Relaxed structures: PbSiGe2

In PbSiGe2, every Si atom was replaced by Ti, V or Sn. Each began in the structure of PbSiGe2, and the atoms and the lattice relaxed within its symmetry.

PbVGe2 (P-4m2), held on the lattice of PbSiGe2, spin-polarized, relaxed in PBEsol (GPAW):
{"group": "P-4m2", "cell": {"a": 4.152, "c": 6.005}, "sites": [["Ge", "2g", 0, 0.5, 0.8024], ["Pb", "1c", 0.5, 0.5, 0.5], ["V", "1a", 0, 0, 0]]}
